Relaxed structures from a DFT study of interstitial W in ZnTe (F-43m)

They can include metastable forms and reference structures, such as a clean host or a free molecule. Learned potentials proposed many of the starting structures, and made any amorphous part.

A periodic cell (Te27WZn27, charge +4), relaxed in r2SCAN+rVV10 with forces of up to 0.11 eV/Å left:
55
Lattice="9.1221 0 -9.1221 0 9.1221 -9.1221 9.1221 9.1221 0" pbc="T T T"
Zn 12.141 12.168 -18.175
Te 10.694 10.605 -16.676
Te 16.748 16.756 -16.737
Te 13.8 13.666 -16.549
Zn 9.196 12.166 -15.227
Te 16.58 13.637 -13.795
Te 10.611 7.479 -13.672
Te 13.688 10.385 -13.676
Te 13.664 16.744 -13.705
Te 7.667 10.69 -13.626
Te 10.825 13.654 -13.563
W 13.72 14.225 -13.649
Zn 9.16 9.076 -12.222
Zn 9.084 3.061 -12.099
Zn 12.178 11.83 -12.145
Zn 9.14 15.204 -12.062
Zn 6.328 6.085 -11.923
Te 13.573 13.646 -10.785
Te 16.694 10.614 -10.67
Te 10.654 4.537 -10.615
Te 13.692 7.486 -10.6
Te 7.683 7.651 -10.561
Te 10.622 10.527 -10.607
Te 4.618 10.69 -10.58
Te 7.638 13.632 -10.614
Te 10.63 16.756 -10.617
Zn 6.145 3.068 -9.161
Zn 9.131 0.102 -9.113
Zn 9.145 6.016 -9.1
Zn 6.017 9.075 -9.087
Zn 12.252 9.085 -9.14
Zn 9.127 12.112 -9.116
Zn 6.188 15.206 -9.116
Zn 12.065 15.214 -9.107
Te 10.591 7.666 -7.652
Te 13.654 10.703 -7.654
Te 7.632 4.538 -7.588
Te 4.572 7.479 -7.629
Te 7.628 10.53 -7.626
Te 10.622 13.625 -7.619
Zn 6.314 0.304 -6.295
Zn 11.955 6.104 -6.284
Zn 9.132 15.213 -6.177
Zn 3.057 3.086 -6.065
Zn 6.093 6.029 -6.068
Zn 2.989 8.938 -6.131
Zn 6.085 11.834 -6.074
Zn 9.099 9.089 -5.999
Te 4.571 4.542 -4.552
Te 7.65 7.485 -4.553
Te 10.591 10.699 -4.592
Zn 6.085 3.086 -3.039
Zn 3.052 6.028 -3.031
Zn 6.156 8.945 -2.97
Zn 2.828 0.301 -2.81

A periodic cell (Te27WZn27, charge +4, net moment 4 μB), relaxed in r2SCAN+rVV10 with forces of up to 0.10 eV/Å left:
55
Lattice="9.1221 0 -9.1221 0 9.1221 -9.1221 9.1221 9.1221 0" pbc="T T T"
Te 10.64 10.609 -16.725
Te 13.694 13.654 -16.668
Te 16.745 16.7 -16.727
Zn 6.15 9.129 -15.242
Zn 9.113 12.108 -15.235
Te 10.662 7.575 -13.664
Te 7.605 10.619 -13.665
Te 13.692 10.672 -13.675
Te 10.699 13.655 -13.673
W 13.692 13.656 -13.675
Te 16.689 13.652 -13.674
Te 13.696 16.648 -13.67
Zn 9.134 9.121 -12.197
Zn 3.002 9.13 -12.095
Zn 6.212 6.182 -12.034
Zn 12.047 12.047 -12.026
Te 13.692 13.651 -10.679
Te 10.661 4.539 -10.641
Te 7.67 7.628 -10.573
Te 13.684 7.577 -10.646
Te 4.579 10.619 -10.639
Te 10.601 10.568 -10.579
Te 16.746 10.609 -10.621
Te 7.603 13.651 -10.643
Te 10.64 16.7 -10.622
Zn 6.139 2.983 -9.088
Zn 9.134 6.021 -9.111
Zn 3.006 6.121 -9.08
Zn 0.011 9.108 -9.112
Zn 6.045 9.12 -9.109
Zn 12.223 9.122 -9.112
Zn 3.008 12.107 -9.13
Zn 9.136 12.213 -9.109
Te 10.595 7.628 -7.651
Te 7.604 4.539 -7.584
Te 4.58 7.574 -7.582
Te 7.665 10.568 -7.645
Te 13.69 10.616 -7.582
Te 10.664 13.651 -7.581
Zn 12.061 6.194 -6.184
Zn 6.221 12.047 -6.194
Zn 3.064 3.039 -6.059
Zn 0.044 6.122 -6.118
Zn 6.083 6.073 -6.061
Zn 3.007 9.102 -6.115
Zn 9.134 9.123 -6.025
Te 4.571 4.532 -4.552
Te 7.6 7.578 -4.562
Te 10.663 10.617 -4.555
Zn 0.035 2.983 -2.984
Zn 6.08 3.044 -3.041
Zn 3.062 6.072 -3.04
Zn 9.097 6.125 -2.986
Zn 6.138 9.103 -2.985
Zn 6.138 6.124 -0.025

A periodic cell (Te27WZn27, charge +2, net moment 2 μB), relaxed in r2SCAN+rVV10:
55
Lattice="9.1221 0 -9.1221 0 9.1221 -9.1221 9.1221 9.1221 0" pbc="T T T"
Te 10.629 10.63 -16.736
Te 13.701 13.652 -16.657
Te 16.728 16.728 -16.726
Zn 12.137 9.14 -15.227
Te 10.651 7.598 -13.677
Te 7.606 10.657 -13.67
Te 13.68 10.721 -13.685
Te 16.714 13.641 -13.714
Te 10.707 13.652 -13.667
W 13.69 13.69 -13.678
Te 13.67 16.798 -13.695
Zn 6.092 6.169 -12.16
Zn 9.09 9.092 -12.202
Zn 15.232 9.141 -12.139
Zn 12.038 12.053 -12.009
Te 13.65 13.642 -10.66
Te 10.654 4.56 -10.647
Te 7.6 7.571 -10.643
Te 13.681 7.598 -10.649
Te 10.576 10.544 -10.592
Te 16.735 10.635 -10.631
Te 4.572 10.656 -10.639
Te 7.603 13.679 -10.642
Te 10.64 16.727 -10.639
Zn 6.04 9.092 -9.154
Zn 6.118 3.008 -9.102
Zn 12.134 3.016 -9.12
Zn 9.11 6.032 -9.136
Zn 3.005 6.127 -9.099
Zn 15.234 6.123 -9.127
Zn 12.2 9.103 -9.104
Zn 9.122 12.19 -9.124
Zn 9.121 18.239 -9.124
Te 7.65 10.546 -7.671
Te 7.598 4.561 -7.593
Te 4.565 7.598 -7.592
Te 10.607 7.589 -7.641
Te 13.669 10.646 -7.605
Te 10.64 13.673 -7.604
Zn 6.241 12.053 -6.201
Zn 6.138 0.059 -6.132
Zn 9.121 3.015 -6.11
Zn 3.048 3.062 -6.076
Zn 0.024 6.127 -6.116
Zn 6.076 6.082 -6.072
Zn 12.125 6.228 -6.115
Zn 9.143 9.104 -6.052
Te 4.56 4.559 -4.562
Te 7.599 7.599 -4.567
Te 10.64 10.648 -4.579
Zn 2.986 0.06 -2.986
Zn 0.024 3.006 -3.004
Zn 6.077 3.066 -3.044
Zn 3.051 6.082 -3.046
Zn 9.117 6.122 -3.013

A periodic cell (Te27WZn27, charge +2, net moment 4 μB), relaxed in r2SCAN+rVV10:
55
Lattice="9.1221 0 -9.1221 0 9.1221 -9.1221 9.1221 9.1221 0" pbc="T T T"
Zn 12.128 12.15 -18.176
Te 10.668 10.572 -16.7
Te 16.706 16.774 -16.692
Te 13.712 13.652 -16.597
Zn 9.196 12.153 -15.238
Te 10.604 7.5 -13.658
Te 13.689 10.379 -13.678
W 13.695 13.51 -13.672
Te 16.614 13.65 -13.695
Te 10.775 13.653 -13.654
Te 13.699 17.05 -13.667
Te 7.674 10.722 -13.648
Zn 6.033 6.321 -12.209
Zn 9.106 9.087 -12.198
Zn 9.074 3.034 -12.099
Zn 12.123 11.871 -12.097
Zn 9.18 15.216 -12.089
Te 13.671 13.65 -10.749
Te 10.677 16.774 -10.657
Te 10.633 4.531 -10.611
Te 13.675 7.506 -10.591
Te 7.618 7.588 -10.625
Te 10.604 10.526 -10.583
Te 16.716 10.572 -10.649
Te 4.598 10.72 -10.575
Te 7.637 13.68 -10.61
Zn 6.147 3.034 -9.167
Zn 12.11 15.217 -9.157
Zn 9.141 6.06 -9.103
Zn 0.012 9.11 -9.111
Zn 6.044 9.086 -9.137
Zn 12.226 9.089 -9.081
Zn 9.133 12.159 -9.111
Zn 6.153 15.217 -9.07
Te 13.671 10.725 -7.653
Te 7.635 4.531 -7.608
Te 4.587 7.501 -7.637
Te 10.656 7.591 -7.591
Te 7.661 10.526 -7.641
Te 10.628 13.68 -7.615
Zn 6.155 0.216 -6.134
Zn 3.042 3.084 -6.079
Zn 6.106 6.029 -6.081
Zn 2.988 8.941 -6.133
Zn 6.145 11.871 -6.125
Zn 9.084 15.217 -6.136
Zn 12.244 6.326 -6.005
Zn 9.165 9.088 -6.022
Te 4.568 4.55 -4.555
Te 7.66 7.505 -4.568
Te 10.589 10.724 -4.574
Zn 2.986 0.215 -2.97
Zn 6.101 3.09 -3.023
Zn 3.039 6.027 -3.02
Zn 6.151 8.946 -2.974

A periodic cell (Te27WZn27), relaxed in r2SCAN+rVV10:
55
Lattice="9.1221 0 -9.1221 0 9.1221 -9.1221 9.1221 9.1221 0" pbc="T T T"
Te 10.64 10.64 -16.725
Te 13.702 13.681 -16.74
Te 16.729 16.731 -16.727
Zn 12.152 9.133 -15.213
Zn 9.134 12.157 -15.202
Te 10.641 7.593 -13.689
Te 7.603 10.638 -13.681
Te 13.684 10.625 -13.683
Te 10.626 13.693 -13.667
W 13.681 13.693 -13.678
Te 16.736 13.68 -13.697
Te 13.68 16.75 -13.683
Zn 6.088 6.107 -12.151
Zn 12.162 6.088 -12.162
Zn 9.118 9.116 -12.177
Zn 15.216 9.133 -12.152
Zn 12.13 12.142 -12.12
Zn 9.126 15.221 -12.14
Te 10.644 4.55 -10.649
Te 7.598 7.585 -10.65
Te 13.687 7.594 -10.643
Te 4.562 10.639 -10.644
Te 10.639 10.617 -10.642
Te 16.724 10.64 -10.639
Te 7.604 13.675 -10.642
Te 13.674 13.688 -10.617
Te 10.636 16.734 -10.635
Zn 9.123 0.013 -9.118
Zn 9.12 6.068 -9.127
Zn 6.069 9.114 -9.132
Zn 12.177 9.115 -9.117
Zn 3.038 12.154 -9.114
Zn 9.127 12.17 -9.126
Zn 15.207 12.153 -9.125
Zn 6.106 15.215 -9.115
Zn 12.14 15.218 -9.123
Te 7.601 4.554 -7.599
Te 4.559 7.596 -7.602
Te 10.643 7.582 -7.605
Te 7.611 10.613 -7.616
Te 13.679 10.638 -7.603
Te 10.64 13.675 -7.604
Zn 6.093 0.006 -6.093
Zn 3.042 3.047 -6.081
Zn 6.083 6.088 -6.082
Zn 12.152 6.108 -6.098
Zn 9.133 9.114 -6.07
Zn 6.121 12.125 -6.117
Zn 9.115 15.211 -6.101
Te 4.56 4.558 -4.561
Te 7.602 7.597 -4.561
Te 10.643 10.638 -4.566
Zn 3.025 0.007 -3.027
Zn 6.082 3.046 -3.041
Zn 9.112 12.151 -3.041

A periodic cell (Te27WZn27, charge -2), relaxed in r2SCAN+rVV10:
55
Lattice="9.1221 0 -9.1221 0 9.1221 -9.1221 9.1221 9.1221 0" pbc="T T T"
Zn 15.182 15.273 -18.109
Te 13.747 13.52 -16.76
Te 10.627 10.684 -16.747
Te 16.82 16.812 -16.748
Zn 9.119 6.131 -15.179
Zn 12.172 9.283 -15.129
Te 13.518 16.63 -14.59
Zn 13.283 13.511 -14.121
Te 10.323 14.408 -13.987
Te 16.818 13.531 -13.791
Te 10.672 7.651 -13.674
Te 7.71 10.8 -13.719
Te 13.636 10.784 -13.598
Zn 15.039 15.091 -12.685
W 12.476 15.218 -12.505
Zn 12.185 6.098 -12.151
Zn 9.138 9.212 -12.167
Zn 12.508 17.804 -12.214
Zn 15.152 9.215 -12.134
Zn 11.879 12.858 -11.79
Te 7.503 7.569 -10.961
Te 10.638 4.556 -10.67
Te 4.505 10.521 -10.728
Te 16.765 10.665 -10.654
Te 10.696 10.785 -10.706
Te 13.685 7.631 -10.612
Te 10.556 16.285 -10.608
Te 7.41 13.565 -10.508
Te 13.905 14.322 -10.216
Zn 9.043 6.256 -9.269
Zn 6.075 9.01 -9.266
Zn 15.158 12.244 -9.251
Zn 9.283 18.218 -9.268
Zn 12.092 9.175 -9.125
Zn 9.091 12.1 -9.104
Zn 2.888 6.045 -8.697
Te 7.576 4.654 -7.685
Te 10.705 7.512 -7.729
Te 7.686 10.391 -7.684
Te 13.713 10.7 -7.691
Te 4.505 7.736 -7.514
Te 10.544 13.504 -7.404
Zn 6.215 11.936 -6.235
Zn 9.214 3.26 -6.132
Zn 6.056 6.138 -6.109
Zn 9.275 8.971 -6.112
Zn 6.151 0.19 -6.044
Zn 12.172 11.989 -5.979
Te 4.545 4.545 -4.582
Te 7.476 7.711 -4.558
Te 10.764 10.38 -4.452
Zn 6.017 2.987 -3.054
Zn 9.255 12.064 -3.102
Zn 8.699 5.984 -2.992
Zn 3.059 3.002 -0.067

A periodic cell (Te27WZn27, charge -2, net moment 2 μB), relaxed in r2SCAN+rVV10 with forces of up to 0.19 eV/Å left:
55
Lattice="9.1221 0 -9.1221 0 9.1221 -9.1221 9.1221 9.1221 0" pbc="T T T"
Te 13.73 13.569 -16.78
Te 10.652 10.704 -16.698
Te 16.835 16.724 -16.743
Zn 6.243 9.15 -15.138
Zn 12.202 9.257 -15.131
Te 13.341 16.862 -14.391
Zn 13.406 13.632 -14.145
Te 10.347 14.348 -13.966
Te 16.815 13.597 -13.805
Te 10.689 7.631 -13.688
Te 7.697 10.746 -13.688
Te 13.654 10.79 -13.625
Zn 15.073 15.232 -12.646
W 12.551 15.083 -12.349
Zn 12.238 17.915 -12.259
Zn 9.17 9.188 -12.162
Zn 15.143 9.215 -12.159
Zn 12 12.656 -11.936
Te 7.531 7.594 -10.943
Te 10.63 4.558 -10.665
Te 4.464 10.503 -10.75
Te 10.7 10.738 -10.705
Te 16.736 10.672 -10.656
Te 13.683 7.626 -10.635
Te 7.447 13.585 -10.558
Te 10.542 16.524 -10.608
Te 13.984 14.197 -10.172
Zn 6.043 9.007 -9.279
Zn 9.018 6.22 -9.244
Zn 9.18 0.078 -9.138
Zn 15.188 6.139 -9.053
Zn 12.084 9.151 -9.122
Zn 9.098 12.095 -9.146
Zn 15.174 12.157 -9.122
Zn 2.918 6.075 -8.849
Te 10.672 7.505 -7.738
Te 7.65 10.423 -7.721
Te 7.606 4.604 -7.633
Te 13.733 10.602 -7.626
Te 4.503 7.718 -7.529
Te 10.613 13.515 -7.52
Zn 9.208 8.963 -6.162
Zn 6.224 11.995 -6.249
Zn 0.091 6.07 -6.09
Zn 6.06 6.111 -6.124
Zn 9.223 3.228 -6.03
Zn 12.187 11.999 -6.018
Te 4.544 4.536 -4.588
Te 7.455 7.703 -4.568
Te 10.631 10.48 -4.519
Zn 6.009 2.971 -3.06
Zn 9.183 12.128 -3.087
Zn 8.775 6.025 -3.003
Zn 3.061 6.08 -3.033
Zn 3.049 2.995 -0.07

A periodic cell (Te27WZn27, charge -4), relaxed in r2SCAN+rVV10 with forces of up to 0.14 eV/Å left:
55
Lattice="9.1221 0 -9.1221 0 9.1221 -9.1221 9.1221 9.1221 0" pbc="T T T"
Te 13.73 13.434 -16.975
Te 10.612 10.537 -16.729
Te 16.651 16.65 -16.694
Zn 9.27 12.105 -15.16
Zn 15.311 12.234 -15.16
Zn 9.091 6.051 -15.139
Zn 15.088 18.108 -15.034
Te 10.563 14.057 -14.076
Te 14.013 15.978 -14.056
Te 10.688 7.635 -13.706
Te 7.63 10.603 -13.706
Te 13.683 10.81 -13.616
Te 16.763 13.691 -13.58
Zn 15.208 9.216 -12.203
Zn 12.429 12.697 -12.154
Zn 9.157 9.146 -12.082
Zn 6.202 12.15 -12.117
W 12.05 15.215 -11.922
Zn 9.517 15.399 -11.788
Zn 4.597 7.978 -11.495
Te 7.52 7.595 -10.795
Te 10.732 10.803 -10.784
Te 10.657 4.527 -10.655
Te 13.697 7.616 -10.666
Te 4.671 10.535 -10.739
Te 16.734 10.65 -10.617
Te 7.71 13.707 -10.633
Te 14.207 14.189 -10.259
Zn 11.33 14.064 -9.863
Te 2.084 7.797 -9.752
Zn 8.983 6.075 -9.208
Zn 12.109 9.228 -9.249
Zn 2.974 11.929 -9.241
Zn 6.084 15.141 -9.166
Zn 9.144 12.091 -9.082
Zn 15.1 12.127 -9.133
Zn 6.162 9.048 -9.033
Te 10.556 7.713 -7.806
Te 7.662 4.489 -7.556
Te 13.698 10.523 -7.568
Te 7.625 10.603 -7.56
Te 10.635 13.549 -7.453
Te 4.696 7.568 -7.445
Zn 12.185 6.049 -6.615
Zn 3.196 3.008 -6.052
Zn 3.209 9.19 -6.076
Zn 6.307 6.169 -6.001
Zn 9.152 9.139 -6.022
Te 4.673 4.57 -4.529
Te 10.748 10.628 -4.529
Te 7.749 7.632 -4.34
Zn 11.306 8.28 -3.669
Zn 3.049 6.082 -3.068
Zn 9.129 12.131 -3.091
Zn 8.999 8.918 -0.146

A periodic cell (Te27WZn27, charge -3, net moment 1 μB), relaxed in r2SCAN+rVV10:
55
Lattice="9.1221 0 -9.1221 0 9.1221 -9.1221 9.1221 9.1221 0" pbc="T T T"
Zn 15.199 15.257 -18.109
Te 16.885 16.789 -16.796
Te 10.637 10.705 -16.739
Te 13.723 13.566 -16.731
Zn 6.252 9.193 -15.138
Zn 12.2 9.287 -15.148
Te 13.445 16.742 -14.598
Zn 13.297 13.521 -14.034
Te 10.322 14.477 -14.038
Te 16.802 13.584 -13.805
Te 10.685 7.648 -13.693
Te 7.728 10.797 -13.719
Te 13.645 10.791 -13.614
Zn 15.011 15.237 -12.756
W 12.493 15.202 -12.405
Zn 12.429 17.784 -12.266
Zn 12.184 6.096 -12.151
Zn 9.148 9.201 -12.169
Zn 15.153 9.23 -12.152
Zn 11.705 12.931 -11.712
Te 7.495 7.583 -10.981
Te 10.625 4.562 -10.675
Te 4.464 10.505 -10.748
Te 10.698 10.742 -10.697
Te 16.751 10.688 -10.656
Te 13.701 7.626 -10.615
Te 7.428 13.549 -10.522
Te 10.558 16.271 -10.545
Te 13.948 14.329 -10.205
Zn 9 6.254 -9.268
Zn 6.049 9.008 -9.285
Zn 15.118 12.239 -9.233
Zn 12.116 9.166 -9.105
Zn 9.089 12.066 -9.106
Zn 2.921 5.982 -8.693
Te 10.674 7.512 -7.759
Te 7.584 4.623 -7.678
Te 7.654 10.39 -7.685
Te 13.764 10.648 -7.658
Te 4.514 7.72 -7.516
Te 10.569 13.445 -7.407
Zn 6.207 11.967 -6.238
Zn 9.264 3.289 -6.076
Zn 0.036 6.103 -6.093
Zn 6.076 6.121 -6.118
Zn 9.251 8.95 -6.121
Zn 12.197 11.935 -5.974
Te 4.545 4.531 -4.583
Te 7.472 7.695 -4.541
Te 10.714 10.387 -4.457
Zn 6.011 2.962 -3.053
Zn 9.214 12.096 -3.124
Zn 8.75 5.97 -2.99
Zn 0.213 0.017 -0.202
Zn 3.074 3.022 -0.062

A periodic cell (Te27WZn27, charge -1, net moment 1 μB), relaxed in r2SCAN+rVV10 with forces of up to 0.22 eV/Å left:
55
Lattice="9.1221 0 -9.1221 0 9.1221 -9.1221 9.1221 9.1221 0" pbc="T T T"
Zn 9.145 9.179 -18.207
Te 13.765 13.574 -16.812
Te 10.643 10.682 -16.678
Te 16.785 16.708 -16.72
Zn 6.143 9.081 -15.152
Zn 12.178 9.193 -15.152
Zn 9.184 12.252 -15.099
Zn 13.495 13.77 -14.255
Te 13.227 16.899 -14.144
Te 10.384 14.227 -13.941
Te 16.789 13.619 -13.799
Te 10.658 7.619 -13.684
Te 7.611 10.67 -13.684
Te 13.732 10.68 -13.698
Zn 15.083 15.177 -12.526
W 12.557 14.884 -12.292
Zn 9.128 3.062 -12.163
Zn 12.166 6.084 -12.16
Zn 9.134 9.167 -12.155
Zn 12.241 12.385 -12.23
Zn 15.167 9.152 -12.137
Te 7.504 7.569 -10.895
Te 10.707 10.755 -10.79
Te 4.497 10.602 -10.686
Te 10.625 16.651 -10.663
Te 10.611 4.585 -10.646
Te 13.656 7.625 -10.633
Te 16.734 10.643 -10.641
Te 7.5 13.646 -10.611
Te 13.87 13.981 -10.15
Zn 6.059 9.043 -9.258
Zn 9.026 6.224 -9.195
Zn 12.035 9.175 -9.159
Zn 9.136 12.13 -9.216
Zn 15.202 6.148 -9.107
Zn 6.159 2.961 -8.995
Zn 2.926 6.151 -8.874
Te 7.693 10.468 -7.757
Te 10.698 7.518 -7.717
Te 7.637 4.59 -7.578
Te 13.682 10.579 -7.607
Te 10.601 13.583 -7.578
Te 4.544 7.704 -7.54
Zn 6.254 11.998 -6.266
Zn 9.213 8.987 -6.184
Zn 0.074 6.067 -6.091
Zn 6.067 6.096 -6.097
Zn 12.166 12.082 -6.068
Te 4.531 4.55 -4.589
Te 7.5 7.696 -4.584
Te 10.542 10.629 -4.581
Zn 6.027 3.019 -3.066
Zn 12.14 9.124 -3.116
Zn 8.866 6.081 -3.028
Zn 2.992 3.024 -0.036

A periodic cell (Te27WZn27, charge -1, net moment 3 μB), relaxed in r2SCAN+rVV10 with forces of up to 0.20 eV/Å left:
55
Lattice="9.1221 0 -9.1221 0 9.1221 -9.1221 9.1221 9.1221 0" pbc="T T T"
Zn 9.142 9.159 -18.186
Zn 15.201 15.228 -18.209
Te 10.649 10.669 -16.689
Te 13.709 13.637 -16.721
Te 16.757 16.714 -16.711
Zn 6.14 9.124 -15.143
Zn 9.159 12.203 -15.114
Zn 13.477 13.661 -14.08
Te 10.385 14.164 -13.956
Te 13.384 16.869 -13.926
Te 16.718 13.681 -13.783
Te 10.664 7.599 -13.706
Te 7.62 10.661 -13.652
Te 13.682 10.652 -13.699
Zn 15.058 15.318 -12.436
Zn 9.087 3.11 -12.17
Zn 9.163 9.145 -12.164
Zn 15.156 9.135 -12.161
Zn 12.175 12.312 -12.066
W 12.382 14.798 -12.14
Te 7.578 7.6 -10.815
Te 10.586 16.786 -10.789
Te 16.758 10.595 -10.669
Te 4.515 10.666 -10.673
Te 10.7 10.651 -10.691
Te 10.613 4.585 -10.638
Te 13.672 7.591 -10.635
Te 7.548 13.677 -10.631
Te 14.186 13.977 -10.217
Zn 6.042 9.057 -9.251
Zn 9.136 12.13 -9.202
Zn 12.09 15.207 -9.248
Zn 12.136 3.061 -9.118
Zn 9.078 6.202 -9.127
Zn 12.057 9.068 -9.106
Zn 6.161 2.847 -9.001
Te 4.474 7.635 -7.67
Te 7.652 10.508 -7.744
Te 10.648 13.667 -7.701
Te 7.636 4.537 -7.59
Te 10.73 7.479 -7.591
Te 13.662 10.55 -7.585
Zn 6.032 6.094 -6.188
Zn 9.187 9.014 -6.199
Zn 6.203 12.02 -6.243
Zn 0.071 6.058 -6.122
Zn 3.07 9.137 -6.09
Zn 12.16 12.167 -6.142
Te 7.459 7.689 -4.655
Te 10.511 10.734 -4.666
Te 4.538 4.565 -4.614
Zn 3.004 0.194 -3.175
Zn 6.045 3.064 -3.068
Zn 8.874 6.148 -3.077
Zn 3.042 6.075 -3.046

A periodic cell (Te27WZn27, charge +1, net moment 1 μB), relaxed in r2SCAN+rVV10:
55
Lattice="9.1221 0 -9.1221 0 9.1221 -9.1221 9.1221 9.1221 0" pbc="T T T"
Te 10.636 10.652 -16.729
Te 13.741 13.649 -16.717
Te 16.734 16.74 -16.73
Zn 12.155 9.171 -15.208
Te 10.654 7.6 -13.694
Te 7.605 10.648 -13.678
Te 13.684 10.756 -13.685
Te 16.722 13.649 -13.736
W 13.68 13.714 -13.687
Te 13.684 16.797 -13.683
Te 10.64 13.651 -13.631
Zn 6.085 6.115 -12.16
Zn 9.093 9.086 -12.197
Zn 15.215 9.169 -12.155
Zn 9.124 3.034 -12.147
Zn 9.115 15.233 -12.122
Zn 12.023 12.107 -12.024
Te 10.651 4.562 -10.653
Te 7.591 7.553 -10.653
Te 13.697 7.599 -10.655
Te 10.595 10.535 -10.599
Te 4.564 10.648 -10.638
Te 16.73 10.651 -10.637
Te 13.631 13.65 -10.642
Te 7.606 13.669 -10.638
Te 10.634 16.74 -10.635
Zn 6.043 9.084 -9.153
Zn 9.124 0.018 -9.121
Zn 6.098 3.034 -9.119
Zn 12.148 3.04 -9.118
Zn 9.12 6.048 -9.124
Zn 12.199 9.087 -9.095
Zn 9.125 12.161 -9.124
Zn 6.125 15.232 -9.125
Zn 12.122 15.232 -9.114
Te 7.651 10.532 -7.657
Te 7.591 4.562 -7.593
Te 4.547 7.6 -7.589
Te 10.649 7.554 -7.601
Te 13.678 10.646 -7.606
Te 10.636 13.668 -7.607
Zn 6.23 12.097 -6.222
Zn 6.12 0.041 -6.118
Zn 9.122 3.036 -6.096
Zn 3.046 3.055 -6.079
Zn 0.009 6.109 -6.118
Zn 6.075 6.091 -6.073
Zn 12.153 6.126 -6.084
Zn 9.153 9.087 -6.05
Te 4.561 4.557 -4.562
Te 7.591 7.601 -4.553
Te 10.637 10.648 -4.569
Zn 3.003 0.041 -3.004
Zn 6.079 3.054 -3.042
Zn 3.05 6.091 -3.046

A periodic cell (Te27WZn27, charge +3, net moment 3 μB), relaxed in r2SCAN+rVV10:
55
Lattice="9.1221 0 -9.1221 0 9.1221 -9.1221 9.1221 9.1221 0" pbc="T T T"
Te 10.645 10.611 -16.723
Te 13.699 13.659 -16.663
Te 16.741 16.714 -16.72
Zn 9.118 12.103 -15.239
Te 10.664 7.571 -13.663
Te 7.606 10.631 -13.667
Te 13.696 10.667 -13.671
Te 10.704 13.66 -13.667
W 13.695 13.658 -13.672
Te 16.685 13.657 -13.678
Te 13.693 16.653 -13.673
Zn 9.135 9.112 -12.208
Zn 6.211 6.192 -12.035
Zn 12.058 12.034 -12.03
Te 13.689 13.658 -10.682
Te 10.658 4.545 -10.637
Te 7.671 7.638 -10.572
Te 13.683 7.574 -10.645
Te 4.578 10.632 -10.64
Te 10.601 10.567 -10.582
Te 16.747 10.611 -10.619
Te 7.602 13.656 -10.643
Te 10.647 16.714 -10.627
Zn 6.144 2.981 -9.09
Zn 9.132 6.009 -9.112
Zn 2.999 6.124 -9.079
Zn 0.015 9.106 -9.108
Zn 6.032 9.111 -9.109
Zn 12.229 9.111 -9.114
Zn 3.005 12.104 -9.129
Zn 9.132 12.203 -9.113
Te 10.594 7.632 -7.653
Te 7.608 4.544 -7.585
Te 4.58 7.571 -7.579
Te 7.662 10.566 -7.646
Te 13.683 10.632 -7.59
Te 10.661 13.651 -7.583
Zn 12.06 6.194 -6.185
Zn 6.215 12.033 -6.188
Zn 6.143 0.021 -6.125
Zn 3.066 3.038 -6.056
Zn 0.043 6.124 -6.123
Zn 6.085 6.051 -6.058
Zn 3.005 9.088 -6.116
Zn 9.132 9.112 -6.019
Te 4.571 4.541 -4.552
Te 7.602 7.576 -4.562
Te 10.653 10.632 -4.562
Zn 2.998 0.022 -2.98
Zn 0.032 2.98 -2.978
Zn 6.079 3.042 -3.044
Zn 3.064 6.05 -3.039
Zn 9.101 6.128 -2.977
Zn 6.147 9.084 -2.976
Zn 6.145 6.128 -0.022

A periodic cell (Te27WZn27, charge +1, net moment 1 μB), relaxed in r2SCAN+rVV10 with forces of up to 0.12 eV/Å left:
55
Lattice="9.1221 0 -9.1221 0 9.1221 -9.1221 9.1221 9.1221 0" pbc="T T T"
Te 10.618 10.678 -16.717
Te 13.683 13.689 -16.719
Te 16.724 16.697 -16.712
Zn 6.132 9.145 -15.193
Zn 12.097 9.154 -15.205
Te 16.808 13.503 -13.792
Te 10.624 7.573 -13.706
Te 13.655 10.637 -13.68
Te 7.61 10.681 -13.697
Te 10.628 13.712 -13.687
Te 13.778 16.667 -13.648
Zn 15.382 15.041 -12.358
Zn 12.162 6.096 -12.167
Zn 9.111 9.141 -12.223
Zn 15.186 9.135 -12.158
Zn 12.142 12.216 -12.181
Te 7.564 7.534 -10.753
Te 10.627 4.566 -10.665
Te 10.65 10.624 -10.679
Te 4.548 10.723 -10.657
Te 13.706 13.787 -10.67
W 4.563 7.648 -10.65
Te 13.68 7.595 -10.646
Te 16.707 10.641 -10.637
Te 7.601 13.683 -10.641
Te 10.62 16.699 -10.575
Zn 9.099 12.113 -9.182
Zn 9.095 0.038 -9.065
Zn 6.094 3.086 -9.112
Zn 12.115 3.091 -9.09
Zn 9.106 6.086 -9.132
Zn 15.198 6.089 -9.127
Zn 12.169 9.133 -9.136
Zn 6.085 9.156 -9.145
Zn 12.039 15.149 -9.004
Te 7.598 4.586 -7.605
Te 4.492 7.574 -7.602
Te 10.653 7.593 -7.629
Te 7.601 10.573 -7.644
Te 13.707 10.623 -7.619
Te 10.619 13.556 -7.592
Zn 3.088 2.991 -6.066
Zn 9.116 3.091 -6.084
Zn 6.084 6.085 -6.087
Zn 12.156 6.096 -6.066
Zn 9.115 9.071 -6.098
Zn 6.034 12.086 -6.148
Zn 9.143 15.171 -6.116
Te 4.544 4.57 -4.579
Te 7.581 7.603 -4.553
Te 10.662 10.565 -4.581
Zn 6.108 3.091 -3.085
Zn 3.011 0.028 -3.029
Zn 0.054 2.969 -3.018
Zn 9.112 6.087 -3.049
